GdPtSn3 (Pm-3m)

The starting structure is that of TbOsGa3 (Pm-3m), with Tb replaced by Gd, Ga replaced by Sn, and Os replaced by Pt.

Method
VASP relaxed the atoms and the lattice in PBE+U, with PBE PAW potentials (Sn_d, Gd, Pt), a 520 eV cutoff, Gaussian smearing of 0.1 eV, U = 6 eV on Gd f and 4×4×4 k-points along the computed cell's own vectors. The spins are collinear and spin–orbit coupling is left out, so no moment has an orbital part. An atom's moment is the part within a sphere round it, so the atoms' moments needn't add up to the cell's. In a test, a search of spin orders like the one below ended with antiparallel spins for three in four known antiferromagnets, and with parallel ones for seven in eight ferromagnets.

Computing times, on virtual CPUs of a shared server
Method | k-points | Work | Runs | Total CPU time
PBE+U (VASP) | 4×4×4 | 1 cell of 15 atoms, relaxed | 3 | 3.5 h
A total includes any relaxation, mostly from another method's geometry, and further runs for band edges, spin states, other properties or references, whose cells and meshes can differ.

A machine-learned potential finds that the relaxed structure, once disturbed, distorts and gains about 81 meV per atom or more. The PBE+U formation energy is against the pure elements, each relaxed by the same method, and has no fitted corrections. In a test on known compounds, such values lay typically 0.05 eV per atom from measured enthalpies, and over 0.18 in one case of ten. It doesn't show whether the crystal is stable against other compounds.

Structure
The crystal is cubic, Pm-3m (No. 221), with a = 7.108 Å. These and the sites are of the conventional cell, and the computed one has 15 atoms.

Element | Site | Position | Spin moment in PBE+U (μB)
Sn | 1a | 0, 0, 0 | 0.02
Sn | 8g | 0.2771, 0.2771, 0.2771 | −0.01
Gd | 3d | 0, 0, 1/2 | 6.96
Pt | 3c | 0, 1/2, 1/2 | 0.00

Results
Net spin moment of the 15-atom cell: PBE+U gives 21.90 μB
Formation energy: PBE+U gives −0.382 eV/atom
Volume: PBE+U gives 23.94 Å³ per atom

In PBE+U the state given has parallel spins, and no gap or one of under 0.1 eV. Its spins started with sizes of 7 μB on Gd. The crystal was first relaxed from a start with parallel spins, and one other pattern of signs was then tried at that geometry. The first state is the one given. The other had antiparallel spins that don't cancel, with a net moment of 7.37 μB for this cell, and lay 4 meV per atom of Gd above it. So small a difference leaves the true order open. The relaxation kept the symmetry of the atoms and their starting spins. Any distortions of under 0.02 Å were then averaged out.